Crystal record: SnGeSi14C4 (Pm)

This crystal was modelled from GeSi7C2 (R3m; itself made from Si by substitution) by replacing 50% of the Ge by Sn in an ordered pattern.

Method
The geometry is from r2SCAN (VASP, 520 eV cutoff) under symmetry constraints. Values from PBEsol (GPAW) and the machine-learned potential PET-OMat-S follow a separate relaxation.

Computing times, on virtual CPUs of a shared AMD EPYC server
Method | k-points | One run
r2SCAN (VASP) | 9×5×2 | not given
r2SCAN (GPAW) | 9×5×2 | 4.4 min on 8 CPUs
PBEsol (GPAW) | 9×5×2 | 2.7 min on 8 CPUs
rSCAN (VASP) | 9×5×2 | not given
mTASK (VASP) | 9×5×2 | not given
HSE06 (VASP) | 10×6×2 | not given
PET-OMat-S | n/a | under 1 s on 1 CPU
One run is the wall time to compute the 20-atom cell from scratch, at fixed geometry with those k-points, plus any analysis of its bands, orbitals and charges, which differs between methods. HSE06 (VASP) takes its exact exchange from every second k-point along each axis.

The formation energy's elemental references include diamond-cubic C. The density of states is a broadened average over interpolated bands, and can be 20% or more from the value at the Fermi level itself.

Properties
Property | r2SCAN | PBEsol | PET-OMat-S
Formation energy (eV/atom) | 0.314 | 0.327 | 0.313
Volume per atom (Å³) | 16.82 | 16.72 | 16.99
Bulk modulus (GPa) | n/a | n/a | 99
Density of states within 0.4 eV of E_F (states/eV per atom) | 0.06 | 0.10 | n/a

It has no band gap in r2SCAN.

Stability
At 0 K, PET-OMat-S finds no imaginary vibration in a supercell of 80 atoms. In r2SCAN it is unstable against its elements.

Structure
The crystal is monoclinic (Pm). Its primitive cell in POSCAR format:
SnGeSi14C4
1.0
-0.4251 3.0946 1.8035
-0.4243 3.0968 -5.4139
-14.635 -3.0637 1.8073
C Si Sn Ge
4 14 1 1
Direct
0 0.6924 0.0853
0.5 0.1988 0.0945
0 0.3204 0.903
0.5 0.7843 0.9067
0 0.0422 0.1279
0.5 0.5416 0.1249
0.5 0.9467 0.345
0 0.4485 0.3411
0 0.0925 0.2849
0.5 0.5965 0.2817
0 0.8538 0.5628
0.5 0.3536 0.5567
0.5 0.9982 0.5016
0 0.5028 0.4982
0 0.2652 0.7761
0.5 0.7536 0.7794
0 0.9067 0.7202
0.5 0.4048 0.7124
0.5 0.1508 0.9477
0 0.6466 0.9501